Relaxed structures: VOs

One point defect at a time was put into VOs: V vacancy; Os vacancy. The perfect cell has 32 atoms. Its lattice was held, and the atoms relaxed.

VOs (Pm-3m), relaxed in r2SCAN:
{"group": "Pm-3m", "cell": {"a": 3.002}, "sites": [["Os", "1b", 0.5, 0.5, 0.5], ["V", "1a", 0, 0, 0]]}

A neutral V vacancy in VOs (Pm-3m), 32-atom cell, relaxed in r2SCAN:
{"group": "Fm-3m", "cell": {"a": 12.007}, "sites": [["Os", "32f", 0.1227, 0.1227, 0.3773], ["Os", "32f", 0.1247, 0.1247, 0.1247], ["V", "4b", 0, 0, 0.5], ["V", "8c", 0.25, 0.25, 0.25], ["V", "24d", 0, 0.25, 0.25], ["V", "24e", 0, 0, 0.2429]]}

A neutral V vacancy in VOs (Pm-3m), 32-atom cell, relaxed in PBEsol:
{"group": "Fm-3m", "cell": {"a": 11.951}, "sites": [["Os", "32f", 0.123, 0.123, 0.377], ["Os", "32f", 0.1241, 0.1241, 0.1241], ["V", "4b", 0, 0, 0.5], ["V", "8c", 0.25, 0.25, 0.25], ["V", "24d", 0, 0.25, 0.25], ["V", "24e", 0, 0, 0.2436]]}

A neutral Os vacancy in VOs (Pm-3m), 32-atom cell, spin-polarized, relaxed in r2SCAN:
{"group": "Fm-3m", "cell": {"a": 12.007}, "sites": [["Os", "4a", 0, 0, 0], ["Os", "8c", 0.25, 0.25, 0.25], ["Os", "24d", 0, 0.25, 0.25], ["Os", "24e", 0, 0, 0.2462], ["V", "32f", 0.118, 0.118, 0.382], ["V", "32f", 0.1267, 0.1267, 0.1267]]}

A neutral Os vacancy in VOs (Pm-3m), 32-atom cell, spin-polarized, relaxed in PBEsol:
{"group": "Fm-3m", "cell": {"a": 11.951}, "sites": [["Os", "4a", 0, 0, 0], ["Os", "8c", 0.25, 0.25, 0.25], ["Os", "24d", 0, 0.25, 0.25], ["Os", "24e", 0, 0, 0.2455], ["V", "32f", 0.1176, 0.1176, 0.3824], ["V", "32f", 0.127, 0.127, 0.127]]}
